Relaxed structures: Ir7Al3

Biaxial strain was applied to Ir7Al3 in the (010) plane. Positive strain is tensile. The atoms and the rest of the lattice relaxed, so that the only stress is the imposed one.

Ir7Al3 (C2/m), relaxed in r2SCAN (VASP):
{"group": "C2/m", "cell": {"a": 13.439, "b": 4.094, "c": 5.263, "beta": 105.23}, "sites": [["Al", "2c", 0, 0, 0.5], ["Al", "4i", 0.1937, 0, 0.1424], ["Ir", "2a", 0, 0, 0], ["Ir", "4i", 0.0826, 0.5, 0.3606], ["Ir", "4i", 0.1198, 0.5, 0.8836], ["Ir", "4i", 0.21, 0, 0.6385]]}

Ir7Al3 (C2/m), -2% biaxial strain in the (010) plane, relaxed in r2SCAN (VASP):
{"group": "C2/m", "cell": {"a": 13.17, "b": 4.17, "c": 5.157, "beta": 105.24}, "sites": [["Al", "2c", 0, 0, 0.5], ["Al", "4i", 0.1944, 0, 0.1446], ["Ir", "2a", 0, 0, 0], ["Ir", "4i", 0.0818, 0.5, 0.3634], ["Ir", "4i", 0.1208, 0.5, 0.8894], ["Ir", "4i", 0.2083, 0, 0.6384]]}

Ir7Al3 (C2/m), -2% biaxial strain in the (010) plane, relaxed in PBEsol (VASP):
{"group": "C2/m", "cell": {"a": 13.135, "b": 4.155, "c": 5.144, "beta": 105.26}, "sites": [["Al", "2c", 0, 0, 0.5], ["Al", "4i", 0.1943, 0, 0.1446], ["Ir", "2a", 0, 0, 0], ["Ir", "4i", 0.082, 0.5, 0.3627], ["Ir", "4i", 0.1204, 0.5, 0.8886], ["Ir", "4i", 0.2083, 0, 0.6385]]}

Ir7Al3 (C2/m), -1% biaxial strain in the (010) plane, relaxed in r2SCAN (VASP):
{"group": "C2/m", "cell": {"a": 13.304, "b": 4.133, "c": 5.209, "beta": 105.24}, "sites": [["Al", "2c", 0, 0, 0.5], ["Al", "4i", 0.1941, 0, 0.1436], ["Ir", "2a", 0, 0, 0], ["Ir", "4i", 0.0821, 0.5, 0.3622], ["Ir", "4i", 0.1203, 0.5, 0.8869], ["Ir", "4i", 0.2091, 0, 0.6385]]}

Ir7Al3 (C2/m), -1% biaxial strain in the (010) plane, relaxed in PBEsol (VASP):
{"group": "C2/m", "cell": {"a": 13.269, "b": 4.117, "c": 5.197, "beta": 105.26}, "sites": [["Al", "2c", 0, 0, 0.5], ["Al", "4i", 0.1939, 0, 0.1434], ["Ir", "2a", 0, 0, 0], ["Ir", "4i", 0.0824, 0.5, 0.3611], ["Ir", "4i", 0.1199, 0.5, 0.8855], ["Ir", "4i", 0.2091, 0, 0.6382]]}

Ir7Al3 (C2/m), +1% biaxial strain in the (010) plane, relaxed in r2SCAN (VASP):
{"group": "C2/m", "cell": {"a": 13.573, "b": 4.055, "c": 5.315, "beta": 105.24}, "sites": [["Al", "2c", 0, 0, 0.5], ["Al", "4i", 0.1931, 0, 0.1408], ["Ir", "2a", 0, 0, 0], ["Ir", "4i", 0.0834, 0.5, 0.3586], ["Ir", "4i", 0.1192, 0.5, 0.8795], ["Ir", "4i", 0.2108, 0, 0.6385]]}

Ir7Al3 (C2/m), +1% biaxial strain in the (010) plane, relaxed in PBEsol (VASP):
{"group": "C2/m", "cell": {"a": 13.537, "b": 4.034, "c": 5.302, "beta": 105.26}, "sites": [["Al", "2c", 0, 0, 0.5], ["Al", "4i", 0.1929, 0, 0.1398], ["Ir", "2a", 0, 0, 0], ["Ir", "4i", 0.084, 0.5, 0.3564], ["Ir", "4i", 0.1184, 0.5, 0.8762], ["Ir", "4i", 0.2105, 0, 0.6374]]}

Ir7Al3 (C2/m), +2% biaxial strain in the (010) plane, relaxed in r2SCAN (VASP) (doubtful: two programs disagree under PBEsol):
{"group": "C2/m", "cell": {"a": 13.707, "b": 4.01, "c": 5.367, "beta": 105.24}, "sites": [["Al", "2c", 0, 0, 0.5], ["Al", "4i", 0.1924, 0, 0.1382], ["Ir", "2a", 0, 0, 0], ["Ir", "4i", 0.0847, 0.5, 0.3555], ["Ir", "4i", 0.1182, 0.5, 0.8732], ["Ir", "4i", 0.2117, 0, 0.6382]]}

Ir7Al3 (C2/m), +2% biaxial strain in the (010) plane, relaxed in PBEsol (VASP) (doubtful: two programs disagree under PBEsol):
{"group": "C2/m", "cell": {"a": 13.671, "b": 3.981, "c": 5.354, "beta": 105.26}, "sites": [["Al", "2c", 0, 0, 0.5], ["Al", "4i", 0.1921, 0, 0.1355], ["Ir", "2a", 0, 0, 0], ["Ir", "4i", 0.0861, 0.5, 0.3509], ["Ir", "4i", 0.1169, 0.5, 0.8662], ["Ir", "4i", 0.2111, 0, 0.6357]]}

Ir7Al3 (C2/m), +2% biaxial strain in the (010) plane, other dimensions held, relaxed in r2SCAN (VASP):
{"group": "C2/m", "cell": {"a": 13.707, "b": 4.095, "c": 5.367, "beta": 105.24}, "sites": [["Al", "2c", 0, 0, 0.5], ["Al", "4i", 0.1933, 0, 0.1404], ["Ir", "2a", 0, 0, 0], ["Ir", "4i", 0.0831, 0.5, 0.3593], ["Ir", "4i", 0.119, 0.5, 0.8802], ["Ir", "4i", 0.2114, 0, 0.6385]]}

Ir7Al3 (C2/m), +2% biaxial strain in the (010) plane, other dimensions held, relaxed in PBEsol (VASP):
{"group": "C2/m", "cell": {"a": 13.671, "b": 4.077, "c": 5.354, "beta": 105.26}, "sites": [["Al", "2c", 0, 0, 0.5], ["Al", "4i", 0.193, 0, 0.1393], ["Ir", "2a", 0, 0, 0], ["Ir", "4i", 0.0837, 0.5, 0.357], ["Ir", "4i", 0.1182, 0.5, 0.8769], ["Ir", "4i", 0.211, 0, 0.6372]]}
